Computed properties of YGa2N3 (P3m1)

YGa2N3 was derived from InGa2N3 (P3m1; itself made from GaN by substitution) by replacing In by Y.

How was it computed?
VASP relaxed the cell in PBE, with PBE PAW potentials (N, Ga_d, Y_sv), a 520 eV cutoff, Gaussian smearing of 0.02 eV. That geometry also served for the hybrid HSE06@PBE (GPAW). A copy was also relaxed with the machine-learned potential PET-MAD-S 1.6+D3(BJ).

Computing times, on virtual CPUs of a shared server
Method | k-points | One run
PBE (VASP) | 9×9×2 | not given
HSE06@PBE (GPAW) | 5×5×1 | 94 s on 4 CPUs
PET-MAD-S 1.6+D3(BJ) | n/a | under 1 s on 1 CPU
One run is the wall time to compute the 12-atom cell from scratch, at fixed geometry with those k-points, plus any analysis of its bands, orbitals and charges, which differs between methods.

The HSE06@PBE k-mesh misses a band edge, which was reached by a step of 0.15 eV along the PBE bands.

What does the calculation predict?
Method | Band gap (eV) | Formation energy (eV/atom) | Volume per atom (Å³) | Harmonic-mean electron mass (m_e)
PBE | 1.18 | −0.657 | 13.92 | 0.158
HSE06@PBE | 2.24 | n/a | n/a | n/a
PET-MAD-S 1.6+D3(BJ) | n/a | −0.898 | 13.45 | n/a

In PBE the gap is indirect; the valence edge is mainly N p; the conduction edge is mainly N s and Ga s. mBJ in the program VASP has no result, as it failed a test of convergence.

What is known of its stability?
At 0 K, PET-MAD-S 1.6+D3(BJ) finds a vibration that is very soft or unstable.

Where are the atoms?
Trigonal, P3m1 (No. 156), with a = 3.409 Å, c = 16.597 Å
N 1b (1/3, 2/3, 0.2865), 1a (0, 0, 0.1330), 1b (1/3, 2/3, 0.6314), 1a (0, 0, 0.4383), 1b (1/3, 2/3, 0.9776), 1a (0, 0, 0.7848)
Ga 1b (1/3, 2/3, 0.1671), 1a (0, 0, 0.3207), 1a (0, 0, 0.6677), 1a (0, 0, 0.0139)
Y 1b (1/3, 2/3, 0.4914), 1b (1/3, 2/3, 0.8375)